Crystal record: GeHf3C3Sn (Amm2)

GeHf3C3Sn was derived from GeSi3C3Sn (Amm2; itself made from SiC by substitution) by replacing Si by Hf.

r2SCAN: meta-GGA DFT (our DFT code), gave the structure
HSE06: hybrid DFT (our DFT code), relaxed for itself
PBEsol: plane-wave DFT (our DFT code), relaxed for itself
PET-OMat-S: machine-learned potential, relaxed for itself

Computing times, on virtual CPUs of a shared AMD EPYC server
Method | k-points | One run
r2SCAN (our DFT code) | 12×7×7 | 3 min on 1 CPU
PBEsol (our DFT code) | 12×7×7 | 1.9 min on 1 CPU
SCAN (VASP) | 12×7×7 | not given
HSE06 (our DFT code) | 10×6×6 | 83 s on 8 CPUs
PET-OMat-S | n/a | under 1 s on 1 CPU
One run is the wall time to compute the 8-atom cell from scratch, at fixed geometry with those k-points, plus any analysis of its bands, orbitals and charges, which differs between methods.

The formation energy's elemental references include diamond-cubic C. HSE06 tends to make a metal's bands too wide and its moments too large, so a GGA is often nearer to measurement. The density of states is a broadened average over interpolated bands, and can be 20% or more from the value at the Fermi level itself.

Orthorhombic, Amm2 (No. 38), with a = 3.558 Å, b = 7.636 Å, c = 10.904 Å
C 4e (1/2, 0.253, 0.2483), 2a (0, 0, 0.4997)
Hf 4d (0, 0.285, 0.1374), 2b (1/2, 0, 0.8414)
Ge 2a (0, 0, 0.0142)
Sn 2b (1/2, 0, 0.3735)

At 0 K, r2SCAN finds no imaginary vibration at the zone centre, though PBEsol finds it unstable against strain. In r2SCAN it is unstable against its elements.

Method | Formation energy (eV/atom) | Volume per atom (Å³) | Density of states at E_F (states/eV per atom) | Highest phonon at Γ (cm⁻¹)
r2SCAN | 0.152 | 18.52 | 0.33 | 606
HSE06 | 0.267 | 18.55 | 0.29 | n/a
PBEsol | 0.286 | 18.14 | 0.35 | 597
PET-OMat-S | 0.221 | 18.81 | n/a | 583

It has no band gap in r2SCAN. It has none in HSE06 either.